Monoclinic La4NAsSb2 from first principles

This crystal was derived from La4PAsSb2 (P2/m) by replacing P by N.

How was it computed?
We optimised the atoms and lattice with plane-wave r2SCAN, keeping the symmetry. For comparison we relaxed it with PBEsol and the machine-learned potential PET-OMAD-S.

Computing times, on virtual CPUs of a shared Intel Xeon server
Method | k-points | One run
r2SCAN | 5×9×5 | 2.1 min on 1 CPU
PBEsol | 5×9×5 | 2 min on 1 CPU
HSE06 | 4×7×4 | 2.3 min on 4 CPUs
HISS+SOC | 4×7×4 | 5.1 min on 16 CPUs
PET-OMAD-S | n/a | under 1 s on 1 CPU
One run is the wall time to compute the 8-atom cell from scratch, at fixed geometry with those k-points, plus any analysis of its bands, orbitals and charges, which differs between methods.

A machine-learned potential finds that this structure, once disturbed, distorts and gains at least 47 meV per atom. The density of states is a broadened average over interpolated bands, and can be 20% or more from the value at the Fermi level itself.

Where are the atoms?
data_La4NAsSb2
_symmetry_space_group_name_H-M 'P2/m'
_symmetry_Int_Tables_number 10
_cell_length_a 7.434
_cell_length_b 4.382
_cell_length_c 7.627
_cell_angle_alpha 90
_cell_angle_beta 108.88
_cell_angle_gamma 90
loop_
_atom_site_label
_atom_site_fract_x
_atom_site_fract_y
_atom_site_fract_z
N1 0.5 0 0.5
As1 0 0.5 0.5
Sb1 0 0 0
Sb2 0.5 0.5 0
La1 0.2735 0 0.7091
La2 0.2651 0.5 0.2762

What does the calculation predict?
Property | r2SCAN | PBEsol | PET-OMAD-S
Formation energy (eV/atom) | −1.396 | −1.167 | −1.118
Volume per atom (Å³) | 29.39 | 27.89 | 28.39
Bulk modulus (GPa) | n/a | 72 | 62
Density of states at E_F (states/eV per atom) | 0.13 | 0.29 | n/a
Shear modulus (GPa) | n/a | 21 | 21
Debye temperature from elasticity (K) | n/a | 198 | 196

It has no band gap in r2SCAN, and the states at the Fermi level are mainly La d and Sb p. It has none in HSE06 or HISS+SOC either.

What is known of its stability?
At 0 K, r2SCAN finds it unstable, with imaginary vibration at the zone centre (down to 164i cm⁻¹).